Cubic NbWTiMn from first principles

This crystal was built from NbWCrMn (F-43m) by replacing Cr by Ti.

How was it computed?
Our DFT code relaxed the cell in r2SCAN, with our DFT code's soft PAW datasets, plane waves to 500 eV, Gaussian smearing of 0.1 eV. That geometry also served for RPA@r2SCAN (VASP). A copy was also relaxed with the hybrid HSE06 (our DFT code) and PBEsol (our DFT code).

Computing times, on virtual CPUs of a shared AMD EPYC server
Method | k-points | One run
r2SCAN (our DFT code) | 11×11×11 | 30 s on 1 CPU
PBEsol (our DFT code) | 11×11×11 | 23 s on 1 CPU
LAK (VASP) | 11×11×11 | not given
HISS (our DFT code) | 9×9×9 | 69 s on 4 CPUs
HSE06 (our DFT code) | 9×9×9 | 46 s on 4 CPUs
RPA@r2SCAN (VASP) | n/a | not given
One run is the wall time to compute the 4-atom cell from scratch, at fixed geometry with those k-points, plus any analysis of its bands, orbitals and charges, which differs between methods. The RPA's time for a cell covers about twenty starts of its program, on the primitive cell and several k-meshes, which count as one run.

The properties listed below are for a state with no moment on Mn. The formation energy's elemental references include antiferromagnetic fcc Mn. The RPA's numerical error is about 5 meV per atom in a crystal with a clear gap and 15 in one without, or at times three times that, so it doesn't resolve smaller differences. Its formation energies count from magnetic elements whose own energies can be 0.1 to 0.2 eV per atom off. HSE06 tends to make a metal's bands too wide and its moments too large, so a GGA is often nearer to measurement. The density of states is a broadened average over interpolated bands, and can be 20% or more from the value at the Fermi level itself.

What does the calculation predict?
Property | r2SCAN | HSE06 | PBEsol | RPA@r2SCAN
Formation energy (eV/atom) | 0.135 | 0.536 | −0.008 | 0.049
Volume per atom (Å³) | 14.82 | 14.70 | 14.51 | n/a
Bulk modulus (GPa) | n/a | 220 | 222 | n/a
Density of states at E_F (states/eV per atom) | 0.95 | 0.85 | 0.93 | n/a
Shear modulus (GPa) | n/a | n/a | 72 | n/a
Debye temperature from elasticity (K) | n/a | n/a | 354 | n/a

It has no band gap in r2SCAN. It has none in HISS or HSE06 either.

What is known of its stability?
At 0 K, r2SCAN finds no imaginary vibration at the zone centre. In r2SCAN it is unstable against its elements.

Where are the atoms?
The crystal is cubic (F-43m). Its primitive cell in fractional coordinates:
a, b, c = 4.377, 4.377, 4.377 Å; α, β, γ = 60°, 60°, 60°
Ti 0.75 0.75 0.75
Mn 0.25 0.25 0.25
Nb 0 0 0
W 0.5 0.5 0.5